Relaxed structures: Rb2NiCl5

In Rb2NiCl5, one Cl atom in 20 (site 2 of 2) was replaced by S or Br. All runs used one cell of 32 atoms, in which the atoms and the lattice relaxed.

Rb2NiCl5 (I4mm), spin-polarized, relaxed in r2SCAN0:
{"group": "I4mm", "cell": {"a": 7.082, "c": 9.467}, "sites": [["Cl", "2a", 0, 0, 0.0198], ["Cl", "8c", 0.2192, 0.2192, 0.7457], ["Ni", "2a", 0, 0, 0.7778], ["Rb", "4b", 0, 0.5, 0.4995]]}

S substituting for Cl (site 2 of 2) in Rb2NiCl5 (I4mm), 1 in 20, spin-polarized, relaxed in HSE06:
32
Lattice="7.1607 -7.1607 -0.0204 -7.1714 -7.1714 0 0.0075 -7.1789 -9.7004" pbc="T T T"
Rb -3.616 -14.354 -9.613
Rb 0.011 -10.727 -9.613
Cl 0.027 -7.199 -9.574
Cl 0.001 -14.344 -9.535
Cl 2.038 -16.381 -7.368
Cl 5.128 -12.299 -7.411
Cl -2.042 -16.375 -7.32
Cl -5.126 -12.317 -7.314
Cl -2.025 -12.317 -7.274
Cl 2.032 -12.301 -7.32
Cl -2.026 -9.217 -7.314
Cl 2.031 -9.203 -7.233
Ni -3.575 -10.768 -7.026
Ni 3.59 -10.761 -7.032
Rb 0.017 -17.882 -4.972
Rb 3.539 -14.36 -4.972
Rb 0.014 -10.718 -4.787
Rb 3.547 -7.185 -4.787
Cl 3.655 -10.827 -4.736
Cl -3.597 -10.746 -4.729
Cl -1.541 -12.802 -2.477
Cl 1.567 -12.81 -2.484
Cl -5.603 -8.74 -2.463
Cl 5.638 -8.739 -2.484
Cl -1.675 -8.589 -2.474
S -1.476 -5.695 -2.505
Cl 1.417 -5.497 -2.474
Cl 1.596 -8.767 -2.402
Ni 0.013 -14.356 -2.194
Ni 0.005 -7.177 -2.131
Rb 0.005 -10.722 -0.044
Rb 3.55 -7.176 -0.044

S substituting for Cl (site 2 of 2) in Rb2NiCl5 (I4mm), 1 in 20, spin-polarized, relaxed in PBEsol:
32
Lattice="6.9672 -6.9672 -0.0316 -7.0113 -7.0113 0 -0.0015 -7.0099 -9.3342" pbc="T T T"
Rb -3.55 -14.022 -9.274
Rb -0.001 -10.473 -9.274
Cl 0.01 -7.021 -9.16
Cl -0.028 -13.995 -9.119
Cl 1.923 -15.946 -7.125
Cl 5.018 -12.029 -7.114
Cl -1.995 -15.962 -7.049
Cl -5.049 -12.055 -7.046
Cl -1.967 -12.055 -7.014
Cl 1.94 -12.028 -7.049
Cl -1.968 -8.973 -7.046
Cl 1.942 -8.953 -6.966
Ni -3.507 -10.515 -6.782
Ni 3.488 -10.499 -6.772
Rb -0.007 -17.439 -4.804
Rb 3.416 -14.015 -4.804
Rb -0.014 -10.458 -4.648
Rb 3.446 -6.997 -4.648
Cl 3.551 -10.562 -4.497
Cl -3.527 -10.496 -4.508
Cl -1.555 -12.467 -2.407
Cl 1.531 -12.473 -2.402
Cl -5.446 -8.576 -2.36
Cl 5.461 -8.542 -2.402
Cl -1.669 -8.432 -2.385
S -1.492 -5.52 -2.414
Cl 1.42 -5.342 -2.385
Cl 1.529 -8.54 -2.327
Ni -0.015 -14.008 -2.132
Ni -0.05 -6.961 -2.061
Rb -0.032 -10.466 -0.065
Rb 3.455 -6.98 -0.065

S substituting for Cl (site 2 of 2) in Rb2NiCl5 (I4mm), 1 in 20, spin-polarized, relaxed in r2SCAN:
32
Lattice="7.0495 -7.0495 -0.023 -7.0803 -7.0803 0 -0.0007 -7.0796 -9.5197" pbc="T T T"
Rb -3.581 -14.16 -9.453
Rb 0 -10.579 -9.453
Cl 0.008 -7.088 -9.361
Cl -0.019 -14.142 -9.325
Cl -2.008 -16.124 -7.187
Cl 1.958 -16.119 -7.25
Cl -5.097 -12.176 -7.184
Cl 1.964 -12.152 -7.187
Cl 5.072 -12.152 -7.246
Cl -1.985 -9.064 -7.184
Cl -1.984 -12.177 -7.148
Cl 1.964 -9.044 -7.119
Ni -3.539 -10.621 -6.903
Ni 3.525 -10.606 -6.899
Rb 0 -17.628 -4.883
Rb 3.467 -14.161 -4.883
Rb -0.005 -10.566 -4.727
Rb 3.486 -7.075 -4.727
Cl 3.572 -10.652 -4.607
Cl -3.56 -10.601 -4.611
S -1.494 -5.586 -2.462
Cl -1.561 -12.6 -2.449
Cl 1.557 -12.606 -2.443
Cl -5.503 -8.658 -2.407
Cl 1.567 -8.647 -2.363
Cl 5.525 -8.638 -2.443
Cl -1.67 -8.526 -2.416
Cl 1.445 -5.411 -2.416
Ni -0.004 -14.156 -2.157
Ni -0.025 -7.056 -2.094
Rb -0.021 -10.585 -0.054
Rb 3.504 -7.059 -0.054

S substituting for Cl (site 2 of 2) in Rb2NiCl5 (I4mm), 1 in 20, spin-polarized, relaxed in r2SCAN0:
32
Lattice="7.0347 -7.0347 -0.0324 -7.0741 -7.0741 0 0.0012 -7.0752 -9.6075" pbc="T T T"
Rb -3.58 -14.151 -9.535
Rb 0.003 -10.568 -9.535
Cl 0.018 -7.092 -9.452
Cl -0.04 -14.108 -9.406
Cl -2.011 -16.106 -7.257
Cl 1.95 -16.098 -7.338
Cl -5.09 -12.167 -7.262
Cl 1.958 -12.137 -7.257
Cl 5.062 -12.136 -7.34
Cl -1.981 -9.058 -7.262
Cl -1.982 -12.166 -7.213
Cl 1.959 -9.033 -7.167
Ni -3.536 -10.613 -6.959
Ni 3.521 -10.595 -6.949
Rb 0.004 -17.597 -4.953
Rb 3.449 -14.152 -4.953
Cl 3.585 -10.659 -4.657
Cl -3.562 -10.586 -4.668
Rb -0.01 -10.544 -4.749
Rb 3.47 -7.064 -4.749
Cl -1.566 -12.582 -2.476
Cl 1.553 -12.592 -2.48
Cl 5.518 -8.627 -2.48
Cl -1.699 -8.482 -2.453
S -1.508 -5.566 -2.53
Cl 1.408 -5.375 -2.453
Cl -5.496 -8.652 -2.438
Cl 1.594 -8.668 -2.367
Ni -0.009 -14.139 -2.172
Ni 0 -7.074 -2.084
Rb -0.029 -10.563 -0.069
Rb 3.489 -7.045 -0.069

Br substituting for Cl (site 2 of 2) in Rb2NiCl5 (I4mm), 1 in 20, spin-polarized, relaxed in HSE06:
32
Lattice="7.1967 -7.1967 -0.0003 -7.2314 -7.2314 0 -0.0172 -7.2142 -9.5916" pbc="T T T"
Rb -3.672 -14.467 -9.552
Rb 0.004 -10.791 -9.552
Cl -0.035 -14.428 -9.417
Cl -0.018 -7.213 -9.443
Cl 2.023 -16.486 -7.263
Cl -2.098 -16.497 -7.229
Cl -5.175 -12.389 -7.237
Cl -2.076 -12.387 -7.218
Cl 2.034 -12.365 -7.229
Cl 5.132 -12.363 -7.219
Cl -2.074 -9.287 -7.237
Cl 2.032 -9.264 -7.219
Ni -3.625 -10.838 -6.952
Ni 3.583 -10.815 -6.936
Rb 0.008 -17.997 -4.832
Rb 3.534 -14.471 -4.832
Rb -0.018 -10.813 -4.771
Rb 3.582 -7.213 -4.771
Cl -3.643 -10.82 -4.654
Cl 3.569 -10.8 -4.641
Cl -1.586 -12.877 -2.437
Cl 1.514 -12.88 -2.442
Cl -5.682 -8.781 -2.435
Cl -1.567 -8.769 -2.429
Cl 1.557 -8.788 -2.399
Cl 5.648 -8.745 -2.442
Cl 1.538 -5.665 -2.429
Br -1.652 -5.58 -2.445
Ni -0.036 -14.427 -2.15
Ni -0.001 -7.23 -2.119
Rb -0.025 -10.821 -0.004
Rb 3.59 -7.207 -0.004

Br substituting for Cl (site 2 of 2) in Rb2NiCl5 (I4mm), 1 in 20, spin-polarized, relaxed in PBEsol:
32
Lattice="7.0252 -7.0252 -0.0032 -7.0668 -7.0668 0 -0.0186 -7.0481 -9.2167" pbc="T T T"
Rb -3.592 -14.136 -9.198
Rb 0.002 -10.542 -9.198
Cl -0.046 -14.087 -8.996
Cl -0.02 -7.047 -9.016
Cl 1.942 -16.075 -6.996
Cl -5.086 -12.128 -6.958
Cl -2.007 -12.127 -6.951
Cl -2.005 -9.048 -6.958
Cl -2.032 -16.09 -6.947
Cl 1.957 -12.102 -6.947
Cl 5.034 -12.101 -6.94
Cl 1.955 -9.022 -6.926
Ni -3.545 -10.588 -6.696
Ni 3.496 -10.563 -6.672
Rb 0.001 -17.576 -4.663
Rb 3.443 -14.135 -4.663
Rb -0.031 -10.564 -4.607
Rb 3.497 -7.036 -4.607
Cl -3.558 -10.576 -4.421
Cl 3.486 -10.553 -4.401
Br -1.644 -5.422 -2.365
Cl -1.578 -12.556 -2.348
Cl 1.501 -12.558 -2.349
Cl -5.524 -8.609 -2.338
Cl -1.559 -8.588 -2.326
Cl 1.537 -8.604 -2.32
Cl 5.492 -8.568 -2.349
Cl 1.521 -5.508 -2.326
Ni -0.039 -14.094 -2.077
Ni -0.009 -7.058 -2.048
Rb -0.032 -10.574 -0.023
Rb 3.507 -7.035 -0.023

Br substituting for Cl (site 2 of 2) in Rb2NiCl5 (I4mm), 1 in 20, spin-polarized, relaxed in r2SCAN:
32
Lattice="7.1013 -7.1013 0.0023 -7.1366 -7.1366 0 -0.0191 -7.1175 -9.4046" pbc="T T T"
Rb -3.626 -14.278 -9.38
Rb 0.005 -10.647 -9.38
Cl -0.034 -14.239 -9.192
Cl -0.021 -7.115 -9.22
Cl -2.048 -16.252 -7.089
Cl 1.969 -16.242 -7.127
Cl -5.135 -12.25 -7.099
Cl -2.024 -12.249 -7.089
Cl 1.979 -12.225 -7.089
Cl 5.088 -12.224 -7.075
Cl -2.023 -9.138 -7.099
Cl 1.977 -9.114 -7.074
Ni -3.578 -10.695 -6.821
Ni 3.534 -10.67 -6.799
Rb 0.003 -17.757 -4.747
Rb 3.484 -14.276 -4.747
Rb -0.028 -10.67 -4.695
Rb 3.534 -7.109 -4.695
Cl -3.591 -10.682 -4.528
Cl 3.518 -10.654 -4.511
Cl -1.59 -12.683 -2.391
Cl 1.519 -12.686 -2.393
Cl -5.581 -8.692 -2.387
Cl -1.57 -8.679 -2.375
Cl 1.558 -8.694 -2.359
Cl 5.549 -8.656 -2.393
Cl 1.542 -5.566 -2.375
Br -1.658 -5.479 -2.397
Ni -0.036 -14.237 -2.106
Ni -0.003 -7.133 -2.075
Rb -0.026 -10.684 -0.014
Rb 3.547 -7.111 -0.014

Br substituting for Cl (site 2 of 2) in Rb2NiCl5 (I4mm), 1 in 20, spin-polarized, relaxed in r2SCAN0:
32
Lattice="7.0822 -7.0822 -0.0114 -7.1249 -7.1249 0 -0.0138 -7.1112 -9.49" pbc="T T T"
Rb -3.616 -14.259 -9.464
Rb 0.009 -10.634 -9.464
Cl -0.049 -14.2 -9.281
Cl -0.014 -7.111 -9.306
Cl -2.042 -16.227 -7.162
Cl 1.961 -16.21 -7.213
Cl -5.124 -12.235 -7.174
Cl -2.018 -12.232 -7.157
Cl 1.978 -12.208 -7.162
Cl 5.082 -12.207 -7.158
Cl -2.015 -9.126 -7.174
Cl 1.976 -9.101 -7.14
Ni -3.57 -10.68 -6.874
Ni 3.531 -10.656 -6.852
Rb 0.01 -17.719 -4.808
Rb 3.469 -14.26 -4.808
Rb -0.024 -10.642 -4.731
Rb 3.517 -7.101 -4.731
Cl -3.586 -10.664 -4.581
Cl 3.523 -10.648 -4.562
Cl -1.593 -12.657 -2.429
Cl 1.514 -12.66 -2.431
Cl -5.568 -8.682 -2.41
Cl -1.587 -8.657 -2.417
Cl 1.562 -8.687 -2.364
Cl 5.535 -8.639 -2.431
Br -1.663 -5.462 -2.443
Cl 1.532 -5.538 -2.417
Ni -0.04 -14.21 -2.123
Ni -0.004 -7.121 -2.079
Rb -0.034 -10.656 -0.029
Rb 3.531 -7.091 -0.029
